Relaxed structures: CuGaS2

The crystal structure of CuGaS2 was changed from I-42d to R3m or P3m1. The composition was held, and the atoms and the lattice relaxed within each structure's symmetry.

CuGaS2 (R3m), unstable to distortion according to a learned potential, relaxed in PBE (VASP):
{"group": "R3m", "cell": {"a": 3.744, "c": 17.66}, "sites": [["Cu", "3a", 0, 0, 0.8643], ["Ga", "3a", 0, 0, 0.0042], ["S", "3a", 0, 0, 0.2445], ["S", "3a", 0, 0, 0.734]]}
